Relaxed structures: Ge3N4

In Ge3N4, one N atom in 16 (site 2 of 2) was replaced by C, O or S. All runs used one cell of 28 atoms, in which the atoms and the lattice relaxed.

C substituting for N (site 2 of 2) in Ge3N4 (P63/m), 1 in 16, spin-polarized, relaxed in PBEsol (Quantum ESPRESSO):
{"group": "P-6", "cell": {"a": 8.115, "c": 6.155}, "sites": [["C", "1e", "2/3", "1/3", 0], ["Ge", "3j", 0.3989, 0.2309, 0], ["Ge", "3k", 0.4049, 0.2347, 0.5], ["Ge", "6l", 0.1713, 0.4074, 0.2507], ["N", "1f", "2/3", "1/3", 0.5], ["N", "2h", "1/3", "2/3", 0.2499], ["N", "3j", 0.0311, 0.3271, 0], ["N", "3k", 0.026, 0.3355, 0.5], ["N", "6l", 0.3258, 0.3002, 0.252]]}

O substituting for N (site 2 of 2) in Ge3N4 (P63/m), 1 in 16, relaxed in PBEsol (Quantum ESPRESSO):
{"group": "P-6", "cell": {"a": 8.12, "c": 6.201}, "sites": [["Ge", "3j", 0.3949, 0.2299, 0], ["Ge", "3k", 0.4068, 0.2345, 0.5], ["Ge", "6l", 0.1716, 0.4078, 0.2513], ["N", "1f", "2/3", "1/3", 0.5], ["N", "2h", "1/3", "2/3", 0.2494], ["N", "3j", 0.0294, 0.3301, 0], ["N", "3k", 0.0268, 0.332, 0.5], ["N", "6l", 0.331, 0.304, 0.2516], ["O", "1e", "2/3", "1/3", 0]]}

S substituting for N (site 2 of 2) in Ge3N4 (P63/m), 1 in 16, relaxed in PBEsol (Quantum ESPRESSO):
{"group": "P-6", "cell": {"a": 8.219, "c": 6.256}, "sites": [["Ge", "3j", 0.353, 0.2112, 0], ["Ge", "3k", 0.4081, 0.236, 0.5], ["Ge", "6l", 0.17, 0.4104, 0.256], ["N", "1f", "2/3", "1/3", 0.5], ["N", "2h", "1/3", "2/3", 0.2501], ["N", "3j", 0.0375, 0.3294, 0], ["N", "3k", 0.0217, 0.3473, 0.5], ["N", "6l", 0.3104, 0.2898, 0.2589], ["S", "1e", "2/3", "1/3", 0]]}
